Relaxed structures: C12H14N4O6Zn

Hydrostatic pressure was applied to C12H14N4O6Zn. The atoms and the lattice relaxed at each pressure.

C12H14N4O6Zn (P-1), relaxed in r2SCAN+D3(BJ):
{"group": "P-1", "cell": {"a": 5.047, "b": 6.318, "c": 12.144, "alpha": 104.9, "beta": 90.48, "gamma": 111.83}, "sites": [["C", "2i", 0.0099, 0.6146, 0.2843], ["C", "2i", 0.0531, 0.6176, 0.1718], ["C", "2i", 0.148, 0.25, 0.6431], ["C", "2i", 0.2255, 0.348, 0.2675], ["C", "2i", 0.2647, 0.3499, 0.1538], ["C", "2i", 0.3988, 0.1974, 0.0816], ["H", "2i", 0.0218, 0.2753, 0.867], ["H", "2i", 0.2332, 0.0396, 0.0238], ["H", "2i", 0.3003, 0.2427, 0.3074], ["H", "2i", 0.3663, 0.9396, 0.6062], ["H", "2i", 0.4435, 0.1914, 0.4722], ["H", "2i", 0.4581, 0.7068, 0.9717], ["H", "2i", 0.4843, 0.8631, 0.8658], ["N", "2i", 0.0999, 0.4794, 0.331], ["N", "2i", 0.1787, 0.4865, 0.1069], ["O", "2i", 0.1759, 0.2719, 0.5422], ["O", "2i", 0.2444, 0.133, 0.6876], ["O", "2i", 0.3909, 0.789, 0.5716], ["Zn", "1g", 0, 0.5, 0.5]]}

C12H14N4O6Zn (P-1), relaxed in rVV10:
{"group": "P-1", "cell": {"a": 5.065, "b": 6.372, "c": 12.144, "alpha": 104.72, "beta": 90.47, "gamma": 112.2}, "sites": [["C", "2i", 0.0138, 0.6183, 0.2823], ["C", "2i", 0.0592, 0.6214, 0.1692], ["C", "2i", 0.1447, 0.2466, 0.6458], ["C", "2i", 0.2267, 0.3504, 0.2661], ["C", "2i", 0.2668, 0.3519, 0.1518], ["C", "2i", 0.3989, 0.1983, 0.0794], ["H", "2i", 0.0133, 0.2709, 0.8701], ["H", "2i", 0.2312, 0.042, 0.0206], ["H", "2i", 0.3007, 0.2453, 0.3067], ["H", "2i", 0.37, 0.9413, 0.61], ["H", "2i", 0.438, 0.1869, 0.4709], ["H", "2i", 0.4541, 0.7056, 0.9736], ["H", "2i", 0.4876, 0.8648, 0.8676], ["N", "2i", 0.1021, 0.4827, 0.3298], ["N", "2i", 0.1839, 0.4897, 0.1042], ["O", "2i", 0.1759, 0.268, 0.5438], ["O", "2i", 0.2397, 0.1291, 0.6916], ["O", "2i", 0.3994, 0.792, 0.5763], ["Zn", "1g", 0, 0.5, 0.5]]}

C12H14N4O6Zn (P-1), relaxed in r2SCAN+D4:
{"group": "P-1", "cell": {"a": 5.057, "b": 6.327, "c": 12.167, "alpha": 104.95, "beta": 90.35, "gamma": 111.64}, "sites": [["C", "2i", 0.009, 0.6137, 0.2848], ["C", "2i", 0.0515, 0.6162, 0.1724], ["C", "2i", 0.1487, 0.2508, 0.6426], ["C", "2i", 0.2255, 0.3481, 0.2678], ["C", "2i", 0.2639, 0.3494, 0.1543], ["C", "2i", 0.3979, 0.1968, 0.082], ["H", "2i", 0.0239, 0.2771, 0.8662], ["H", "2i", 0.233, 0.0392, 0.0247], ["H", "2i", 0.301, 0.2433, 0.3076], ["H", "2i", 0.3649, 0.9387, 0.6057], ["H", "2i", 0.4452, 0.1929, 0.4722], ["H", "2i", 0.4601, 0.7084, 0.9716], ["H", "2i", 0.4849, 0.8635, 0.8656], ["N", "2i", 0.0998, 0.4793, 0.3314], ["N", "2i", 0.1771, 0.4852, 0.1074], ["O", "2i", 0.1764, 0.2725, 0.5419], ["O", "2i", 0.245, 0.1339, 0.687], ["O", "2i", 0.389, 0.788, 0.5712], ["Zn", "1g", 0, 0.5, 0.5]]}

C12H14N4O6Zn (P-1), relaxed in HSE06+D3(BJ):
{"group": "P-1", "cell": {"a": 5.046, "b": 6.385, "c": 12.194, "alpha": 104.38, "beta": 90.36, "gamma": 109.46}, "sites": [["C", "2i", 0.0086, 0.6176, 0.285], ["C", "2i", 0.052, 0.6231, 0.1735], ["C", "2i", 0.1506, 0.2471, 0.6421], ["C", "2i", 0.2296, 0.3534, 0.2669], ["C", "2i", 0.2682, 0.3572, 0.1542], ["C", "2i", 0.4038, 0.2059, 0.0815], ["H", "2i", 0.0239, 0.2681, 0.8641], ["H", "2i", 0.2432, 0.0584, 0.0238], ["H", "2i", 0.3073, 0.248, 0.3061], ["H", "2i", 0.3542, 0.9246, 0.6044], ["H", "2i", 0.4536, 0.7009, 0.9709], ["H", "2i", 0.4561, 0.2063, 0.4737], ["H", "2i", 0.4826, 0.8606, 0.8675], ["N", "2i", 0.1013, 0.4827, 0.3304], ["N", "2i", 0.1803, 0.4944, 0.1088], ["O", "2i", 0.1802, 0.2723, 0.5429], ["O", "2i", 0.2443, 0.1268, 0.6852], ["O", "2i", 0.3792, 0.7763, 0.5697], ["Zn", "1g", 0, 0.5, 0.5]]}

C12H14N4O6Zn (P-1), at 0.5 GPa, relaxed in r2SCAN+D3(BJ):
{"group": "P-1", "cell": {"a": 5.002, "b": 6.261, "c": 12.009, "alpha": 95.74, "beta": 101.43, "gamma": 112.78}, "sites": [["C", "2i", 0.0443, 0.9227, 0.2663], ["C", "2i", 0.11, 0.1934, 0.8479], ["C", "2i", 0.1151, 0.5527, 0.1695], ["C", "2i", 0.2722, 0.6687, 0.2826], ["C", "2i", 0.315, 0.1109, 0.9199], ["C", "2i", 0.4978, 0.3952, 0.6451], ["H", "2i", 0.0112, 0.0696, 0.3068], ["H", "2i", 0.0363, 0.2884, 0.4715], ["H", "2i", 0.1495, 0.4053, 0.1301], ["H", "2i", 0.2021, 0.0042, 0.9773], ["H", "2i", 0.235, 0.6619, 0.6088], ["H", "2i", 0.3826, 0.0005, 0.8661], ["H", "2i", 0.4882, 0.7386, 0.0255], ["N", "2i", 0.0741, 0.3793, 0.8955], ["N", "2i", 0.2317, 0.8528, 0.33], ["O", "2i", 0.1739, 0.7775, 0.5733], ["O", "2i", 0.3683, 0.2725, 0.5435], ["O", "2i", 0.4461, 0.5574, 0.6907], ["Zn", "1f", 0.5, 0, 0.5]]}

C12H14N4O6Zn (P-1), at 0.5 GPa, relaxed in rVV10:
{"group": "P-1", "cell": {"a": 5.023, "b": 6.313, "c": 12.057, "alpha": 96.18, "beta": 101.33, "gamma": 112.89}, "sites": [["C", "2i", 0.0416, 0.9188, 0.2652], ["C", "2i", 0.1062, 0.5453, 0.1674], ["C", "2i", 0.1149, 0.1981, 0.8494], ["C", "2i", 0.2666, 0.6626, 0.2808], ["C", "2i", 0.3185, 0.115, 0.9214], ["C", "2i", 0.4968, 0.5982, 0.3522], ["H", "2i", 0.0101, 0.0664, 0.3063], ["H", "2i", 0.0395, 0.2908, 0.4708], ["H", "2i", 0.1376, 0.3963, 0.1276], ["H", "2i", 0.2061, 0.0132, 0.9804], ["H", "2i", 0.2359, 0.6651, 0.6122], ["H", "2i", 0.3805, 0.9997, 0.8673], ["H", "2i", 0.4804, 0.7342, 0.0249], ["N", "2i", 0.0829, 0.3865, 0.8976], ["N", "2i", 0.2288, 0.8484, 0.3289], ["O", "2i", 0.1708, 0.7797, 0.577], ["O", "2i", 0.3693, 0.2782, 0.5452], ["O", "2i", 0.4542, 0.5661, 0.6946], ["Zn", "1f", 0.5, 0, 0.5]]}

C12H14N4O6Zn (P-1), at 0.5 GPa, relaxed in r2SCAN+D4:
{"group": "P-1", "cell": {"a": 5.006, "b": 6.27, "c": 12.049, "alpha": 95.86, "beta": 101.6, "gamma": 112.55}, "sites": [["C", "2i", 0.044, 0.9223, 0.2666], ["C", "2i", 0.1099, 0.1936, 0.8475], ["C", "2i", 0.1163, 0.5533, 0.1701], ["C", "2i", 0.2729, 0.6691, 0.283], ["C", "2i", 0.3151, 0.1113, 0.9195], ["C", "2i", 0.4971, 0.3948, 0.6447], ["H", "2i", 0.0103, 0.0689, 0.3069], ["H", "2i", 0.035, 0.2868, 0.4717], ["H", "2i", 0.1513, 0.4062, 0.1309], ["H", "2i", 0.2024, 0.0049, 0.9764], ["H", "2i", 0.2362, 0.6629, 0.6083], ["H", "2i", 0.383, 0.001, 0.8659], ["H", "2i", 0.4887, 0.7387, 0.0258], ["N", "2i", 0.0733, 0.3791, 0.8949], ["N", "2i", 0.2317, 0.8528, 0.3303], ["O", "2i", 0.1753, 0.7785, 0.5727], ["O", "2i", 0.3678, 0.2721, 0.5432], ["O", "2i", 0.4456, 0.5571, 0.6901], ["Zn", "1f", 0.5, 0, 0.5]]}

C12H14N4O6Zn (P-1), at 0.5 GPa, relaxed in HSE06+D3(BJ):
{"group": "P-1", "cell": {"a": 4.993, "b": 6.3, "c": 12.081, "alpha": 104.23, "beta": 91.0, "gamma": 110.48}, "sites": [["C", "2i", 0.0097, 0.6184, 0.2826], ["C", "2i", 0.0555, 0.6251, 0.1706], ["C", "2i", 0.1498, 0.2455, 0.6451], ["C", "2i", 0.2263, 0.3495, 0.2659], ["C", "2i", 0.2677, 0.3545, 0.1526], ["C", "2i", 0.4025, 0.2013, 0.0805], ["H", "2i", 0.0187, 0.2645, 0.8678], ["H", "2i", 0.2372, 0.0483, 0.0224], ["H", "2i", 0.3017, 0.2417, 0.3058], ["H", "2i", 0.3628, 0.9316, 0.6072], ["H", "2i", 0.447, 0.1975, 0.4737], ["H", "2i", 0.4533, 0.704, 0.9725], ["H", "2i", 0.4815, 0.8635, 0.8668], ["N", "2i", 0.0995, 0.4808, 0.3291], ["N", "2i", 0.1834, 0.4948, 0.1063], ["O", "2i", 0.1788, 0.2698, 0.5448], ["O", "2i", 0.2451, 0.1256, 0.6896], ["O", "2i", 0.3883, 0.7827, 0.5706], ["Zn", "1g", 0, 0.5, 0.5]]}

C12H14N4O6Zn (P-1), at 1 GPa, relaxed in r2SCAN+D3(BJ):
{"group": "P-1", "cell": {"a": 4.958, "b": 6.218, "c": 11.887, "alpha": 95.62, "beta": 100.71, "gamma": 113.29}, "sites": [["C", "2i", 0.0451, 0.9245, 0.2655], ["C", "2i", 0.111, 0.5494, 0.1681], ["C", "2i", 0.1112, 0.1931, 0.849], ["C", "2i", 0.2699, 0.6668, 0.2814], ["C", "2i", 0.3157, 0.1092, 0.9207], ["C", "2i", 0.4999, 0.3978, 0.6467], ["H", "2i", 0.0133, 0.073, 0.3062], ["H", "2i", 0.042, 0.2938, 0.4714], ["H", "2i", 0.1441, 0.4004, 0.1285], ["H", "2i", 0.1992, 0.9986, 0.978], ["H", "2i", 0.2322, 0.6594, 0.6106], ["H", "2i", 0.3858, 0.0002, 0.866], ["H", "2i", 0.4871, 0.7391, 0.0239], ["N", "2i", 0.0778, 0.3815, 0.8968], ["N", "2i", 0.2317, 0.8534, 0.3292], ["O", "2i", 0.169, 0.7742, 0.5741], ["O", "2i", 0.3695, 0.2745, 0.5447], ["O", "2i", 0.4486, 0.5612, 0.693], ["Zn", "1f", 0.5, 0, 0.5]]}

C12H14N4O6Zn (P-1), at 1 GPa, relaxed in rVV10:
{"group": "P-1", "cell": {"a": 4.984, "b": 6.269, "c": 11.947, "alpha": 96.02, "beta": 100.69, "gamma": 113.4}, "sites": [["C", "2i", 0.0428, 0.9209, 0.2646], ["C", "2i", 0.1032, 0.543, 0.1661], ["C", "2i", 0.1154, 0.1971, 0.8502], ["C", "2i", 0.265, 0.6614, 0.2797], ["C", "2i", 0.3188, 0.1128, 0.9219], ["C", "2i", 0.4952, 0.5962, 0.3507], ["H", "2i", 0.0123, 0.0699, 0.3059], ["H", "2i", 0.0448, 0.2961, 0.4708], ["H", "2i", 0.1335, 0.3926, 0.126], ["H", "2i", 0.2028, 0.0062, 0.9805], ["H", "2i", 0.2329, 0.6623, 0.6137], ["H", "2i", 0.3839, 0.9995, 0.8669], ["H", "2i", 0.4802, 0.7352, 0.0235], ["N", "2i", 0.0855, 0.3876, 0.8987], ["N", "2i", 0.2292, 0.8493, 0.3283], ["O", "2i", 0.166, 0.7762, 0.5777], ["O", "2i", 0.3703, 0.28, 0.5463], ["O", "2i", 0.4558, 0.569, 0.6968], ["Zn", "1f", 0.5, 0, 0.5]]}

C12H14N4O6Zn (P-1), at 1 GPa, relaxed in r2SCAN+D4:
{"group": "P-1", "cell": {"a": 4.963, "b": 6.226, "c": 11.92, "alpha": 95.71, "beta": 100.88, "gamma": 113.11}, "sites": [["C", "2i", 0.0447, 0.924, 0.2658], ["C", "2i", 0.1111, 0.1933, 0.8486], ["C", "2i", 0.112, 0.55, 0.1686], ["C", "2i", 0.2704, 0.6672, 0.2818], ["C", "2i", 0.3157, 0.1095, 0.9203], ["C", "2i", 0.4994, 0.3975, 0.6464], ["H", "2i", 0.0125, 0.0723, 0.3064], ["H", "2i", 0.0408, 0.2924, 0.4715], ["H", "2i", 0.1456, 0.4012, 0.1291], ["H", "2i", 0.1995, 0.9994, 0.9773], ["H", "2i", 0.2332, 0.6603, 0.6102], ["H", "2i", 0.3858, 0.0004, 0.8658], ["H", "2i", 0.4874, 0.7393, 0.0242], ["N", "2i", 0.0771, 0.3812, 0.8964], ["N", "2i", 0.2317, 0.8533, 0.3295], ["O", "2i", 0.1703, 0.7751, 0.5737], ["O", "2i", 0.3691, 0.2742, 0.5444], ["O", "2i", 0.4482, 0.5608, 0.6925], ["Zn", "1f", 0.5, 0, 0.5]]}

C12H14N4O6Zn (P-1), at 1 GPa, relaxed in HSE06+D3(BJ):
{"group": "P-1", "cell": {"a": 4.951, "b": 6.244, "c": 12.006, "alpha": 104.26, "beta": 91.39, "gamma": 111.32}, "sites": [["C", "2i", 0.0101, 0.6179, 0.2811], ["C", "2i", 0.0563, 0.6243, 0.1685], ["C", "2i", 0.1495, 0.2453, 0.647], ["C", "2i", 0.224, 0.346, 0.2652], ["C", "2i", 0.266, 0.3509, 0.1513], ["C", "2i", 0.4003, 0.1961, 0.0795], ["H", "2i", 0.0174, 0.2647, 0.8706], ["H", "2i", 0.2309, 0.0378, 0.0218], ["H", "2i", 0.2987, 0.2375, 0.3056], ["H", "2i", 0.3695, 0.9377, 0.6094], ["H", "2i", 0.4397, 0.1906, 0.4733], ["H", "2i", 0.4561, 0.7085, 0.9746], ["H", "2i", 0.4797, 0.8653, 0.8667], ["N", "2i", 0.0985, 0.4791, 0.3283], ["N", "2i", 0.1834, 0.4925, 0.1043], ["O", "2i", 0.1779, 0.2686, 0.546], ["O", "2i", 0.2459, 0.1258, 0.6925], ["O", "2i", 0.3955, 0.7882, 0.5718], ["Zn", "1g", 0, 0.5, 0.5]]}

C12H14N4O6Zn (P-1), at 2 GPa, relaxed in r2SCAN+D3(BJ):
{"group": "P-1", "cell": {"a": 4.889, "b": 6.107, "c": 11.712, "alpha": 76.64, "beta": 80.34, "gamma": 66.96}, "sites": [["C", "2i", 0.0797, 0.8067, 0.8505], ["C", "2i", 0.1008, 0.402, 0.351], ["C", "2i", 0.119, 0.9266, 0.7357], ["C", "2i", 0.2101, 0.1077, 0.0781], ["C", "2i", 0.3972, 0.3363, 0.2797], ["C", "2i", 0.439, 0.4562, 0.1662], ["H", "2i", 0.0624, 0.9224, 0.3054], ["H", "2i", 0.204, 0.9926, 0.0205], ["H", "2i", 0.2516, 0.6981, 0.4714], ["H", "2i", 0.2552, 0.2612, 0.022], ["H", "2i", 0.2559, 0.6079, 0.1263], ["H", "2i", 0.3913, 0.9993, 0.1341], ["H", "2i", 0.4277, 0.344, 0.6132], ["N", "2i", 0.3019, 0.6143, 0.8986], ["N", "2i", 0.3777, 0.8539, 0.672], ["O", "2i", 0.0931, 0.2775, 0.4536], ["O", "2i", 0.1155, 0.4327, 0.6963], ["O", "2i", 0.3925, 0.7693, 0.4247], ["Zn", "1f", 0.5, 0, 0.5]]}

C12H14N4O6Zn (P-1), at 2 GPa, relaxed in rVV10:
{"group": "P-1", "cell": {"a": 4.918, "b": 6.147, "c": 11.785, "alpha": 76.23, "beta": 80.31, "gamma": 67.1}, "sites": [["C", "2i", 0.0794, 0.8039, 0.8515], ["C", "2i", 0.0997, 0.4072, 0.3484], ["C", "2i", 0.1202, 0.9239, 0.7364], ["C", "2i", 0.21, 0.1098, 0.0774], ["C", "2i", 0.3965, 0.3408, 0.278], ["C", "2i", 0.4405, 0.4611, 0.1643], ["H", "2i", 0.0604, 0.925, 0.3054], ["H", "2i", 0.2015, 0.9974, 0.019], ["H", "2i", 0.2516, 0.6958, 0.4711], ["H", "2i", 0.2576, 0.2636, 0.0216], ["H", "2i", 0.2589, 0.614, 0.1238], ["H", "2i", 0.3905, 0.9986, 0.1337], ["H", "2i", 0.4295, 0.3415, 0.6161], ["N", "2i", 0.3001, 0.6098, 0.9003], ["N", "2i", 0.3792, 0.8505, 0.6728], ["O", "2i", 0.0885, 0.2827, 0.452], ["O", "2i", 0.1162, 0.4259, 0.7001], ["O", "2i", 0.3881, 0.771, 0.4215], ["Zn", "1f", 0.5, 0, 0.5]]}

C12H14N4O6Zn (P-1), at 2 GPa, relaxed in r2SCAN+D4:
{"group": "P-1", "cell": {"a": 4.894, "b": 6.123, "c": 11.736, "alpha": 76.49, "beta": 80.21, "gamma": 66.87}, "sites": [["C", "2i", 0.0799, 0.8066, 0.8502], ["C", "2i", 0.1008, 0.4016, 0.3512], ["C", "2i", 0.119, 0.9263, 0.7354], ["C", "2i", 0.2099, 0.1077, 0.0784], ["C", "2i", 0.3971, 0.336, 0.28], ["C", "2i", 0.4388, 0.4556, 0.1665], ["H", "2i", 0.0625, 0.923, 0.3055], ["H", "2i", 0.2038, 0.9928, 0.0211], ["H", "2i", 0.2515, 0.6991, 0.4714], ["H", "2i", 0.2551, 0.2608, 0.0222], ["H", "2i", 0.2555, 0.607, 0.1267], ["H", "2i", 0.391, 0.9995, 0.1343], ["H", "2i", 0.4274, 0.3433, 0.613], ["N", "2i", 0.3022, 0.6147, 0.8983], ["N", "2i", 0.3777, 0.8539, 0.6717], ["O", "2i", 0.0931, 0.2773, 0.4538], ["O", "2i", 0.1154, 0.4331, 0.696], ["O", "2i", 0.393, 0.7699, 0.425], ["Zn", "1f", 0.5, 0, 0.5]]}

C12H14N4O6Zn (P-1), at 2 GPa, relaxed in HSE06+D3(BJ):
{"group": "P-1", "cell": {"a": 4.878, "b": 6.168, "c": 11.838, "alpha": 96.6, "beta": 100.21, "gamma": 112.47}, "sites": [["C", "2i", 0.0428, 0.9228, 0.2639], ["C", "2i", 0.1064, 0.5409, 0.1661], ["C", "2i", 0.1158, 0.1974, 0.8504], ["C", "2i", 0.2677, 0.6613, 0.2791], ["C", "2i", 0.3209, 0.112, 0.9218], ["C", "2i", 0.4991, 0.5949, 0.3504], ["H", "2i", 0.0104, 0.0739, 0.3049], ["H", "2i", 0.0441, 0.2927, 0.4729], ["H", "2i", 0.139, 0.3886, 0.1265], ["H", "2i", 0.2024, 0.0029, 0.9789], ["H", "2i", 0.2337, 0.6659, 0.6124], ["H", "2i", 0.3924, 0.0004, 0.8665], ["H", "2i", 0.4809, 0.7362, 0.0225], ["N", "2i", 0.084, 0.3894, 0.898], ["N", "2i", 0.2301, 0.8507, 0.3271], ["O", "2i", 0.1673, 0.777, 0.5734], ["O", "2i", 0.3704, 0.2804, 0.5477], ["O", "2i", 0.4501, 0.5713, 0.6962], ["Zn", "1f", 0.5, 0, 0.5]]}
